Relaxed structures: K2Pt3Te4

In K2Pt3Te4, a fraction x of the Pt atoms was replaced by Pd. Every composition used one cell of 9 atoms with 3 of these sites, and the atoms and the lattice relaxed.

K2Pt3Te4 (Fmmm), relaxed in HSE06 (our DFT code):
{"group": "Fmmm", "cell": {"a": 6.761, "b": 12.279, "c": 13.638}, "sites": [["K", "8i", 0, 0, 0.3655], ["Pt", "4a", 0, 0, 0], ["Pt", "8e", 0.25, 0.25, 0], ["Te", "16m", 0, 0.1624, 0.1242]]}

K2Pt3Te4 (Fmmm), relaxed in LDA (GPAW) (doubtful: it relaxed to a cell whose proportions differ from the given one's by over 8%):
{"group": "Fmmm", "cell": {"a": 6.283, "b": 12.486, "c": 12.508}, "sites": [["K", "8i", 0, 0, 0.3688], ["Pt", "4a", 0, 0, 0], ["Pt", "8e", 0.25, 0.25, 0], ["Te", "16m", 0, 0.1571, 0.1362]]}

K2Pt3Te4 (Fmmm), relaxed in r2SCAN+rVV10+SOC (our DFT code) (doubtful: it relaxed to a cell whose proportions differ from the given one's by over 8%):
{"group": "Fmmm", "cell": {"a": 6.417, "b": 12.612, "c": 12.992}, "sites": [["K", "8i", 0, 0, 0.3686], ["Pt", "4a", 0, 0, 0], ["Pt", "8e", 0.25, 0.25, 0], ["Te", "16m", 0, 0.1572, 0.1324]]}

K2PdPt2Te4 (Fmmm), relaxed in PBEsol (our DFT code):
{"group": "Fmmm", "cell": {"a": 6.905, "b": 11.553, "c": 13.561}, "sites": [["K", "8i", 0, 0, 0.3667], ["Pd", "4a", 0, 0, 0], ["Pt", "8e", 0.25, 0.25, 0], ["Te", "16m", 0, 0.1692, 0.1276]]}

K2PdPt2Te4 (Fmmm), relaxed in r2SCAN (our DFT code):
{"group": "Fmmm", "cell": {"a": 7.02, "b": 11.569, "c": 14.014}, "sites": [["K", "8i", 0, 0, 0.3659], ["Pd", "4a", 0, 0, 0], ["Pt", "8e", 0.25, 0.25, 0], ["Te", "16m", 0, 0.1707, 0.1237]]}

K2PdPt2Te4 (Fmmm), relaxed in LDA (GPAW) (doubtful: it relaxed to a cell whose proportions differ from the given one's by over 8%):
{"group": "Fmmm", "cell": {"a": 6.493, "b": 11.882, "c": 12.833}, "sites": [["K", "8i", 0, 0, 0.3676], ["Pd", "4a", 0, 0, 0], ["Pt", "8e", 0.25, 0.25, 0], ["Te", "16m", 0, 0.1621, 0.1346]]}

K2PdPt2Te4 (Fmmm), relaxed in r2SCAN+rVV10+SOC (our DFT code):
{"group": "Fmmm", "cell": {"a": 6.795, "b": 11.704, "c": 13.565}, "sites": [["K", "8i", 0, 0, 0.3665], ["Pd", "4a", 0, 0, 0], ["Pt", "8e", 0.25, 0.25, 0], ["Te", "16m", 0, 0.167, 0.129]]}

K2Pd2PtTe4 (C2/m), relaxed in PBEsol (our DFT code):
{"group": "C2/m", "cell": {"a": 6.704, "b": 13.462, "c": 6.557, "beta": 116.61}, "sites": [["K", "4g", 0, 0.3646, 0], ["Pd", "2a", 0, 0, 0], ["Pd", "2c", 0, 0, 0.5], ["Pt", "2d", 0, 0.5, 0.5], ["Te", "8j", 0.1749, 0.1295, 0.3303]]}

K2Pd2PtTe4 (C2/m), relaxed in r2SCAN (our DFT code):
{"group": "C2/m", "cell": {"a": 6.892, "b": 13.955, "c": 6.498, "beta": 116.24}, "sites": [["K", "4g", 0, 0.3625, 0], ["Pd", "2a", 0, 0, 0], ["Pd", "2c", 0, 0, 0.5], ["Pt", "2d", 0, 0.5, 0.5], ["Te", "8j", 0.1809, 0.125, 0.334]]}

K2Pd2PtTe4 (C2/m), relaxed in LDA (GPAW) (doubtful: it relaxed to a cell whose proportions differ from the given one's by over 8%):
{"group": "C2/m", "cell": {"a": 6.38, "b": 12.865, "c": 6.63, "beta": 116.03}, "sites": [["K", "4g", 0, 0.3661, 0], ["Pd", "2a", 0, 0, 0], ["Pd", "2c", 0, 0, 0.5], ["Pt", "2d", 0, 0.5, 0.5], ["Te", "8j", 0.1675, 0.1351, 0.3214]]}

K2Pd2PtTe4 (C2/m), relaxed in r2SCAN+rVV10+SOC (our DFT code):
{"group": "C2/m", "cell": {"a": 6.602, "b": 13.484, "c": 6.646, "beta": 116.4}, "sites": [["K", "4g", 0, 0.3645, 0], ["Pd", "2a", 0, 0, 0], ["Pd", "2c", 0, 0, 0.5], ["Pt", "2d", 0, 0.5, 0.5], ["Te", "8j", 0.1723, 0.1307, 0.3256]]}

K2Pd3Te4 (Fmmm), relaxed in LDA (GPAW) (doubtful: it relaxed to a cell whose proportions differ from the given one's by over 8%):
{"group": "Fmmm", "cell": {"a": 6.282, "b": 11.92, "c": 12.934}, "sites": [["K", "8i", 0, 0, 0.3646], ["Pd", "4a", 0, 0, 0], ["Pd", "8e", 0.25, 0.25, 0], ["Te", "16m", 0, 0.1602, 0.1354]]}

K2Pd3Te4 (Fmmm), relaxed in r2SCAN+rVV10+SOC (our DFT code):
{"group": "Fmmm", "cell": {"a": 6.45, "b": 12.025, "c": 13.519}, "sites": [["K", "8i", 0, 0, 0.3626], ["Pd", "4a", 0, 0, 0], ["Pd", "8e", 0.25, 0.25, 0], ["Te", "16m", 0, 0.1608, 0.1316]]}
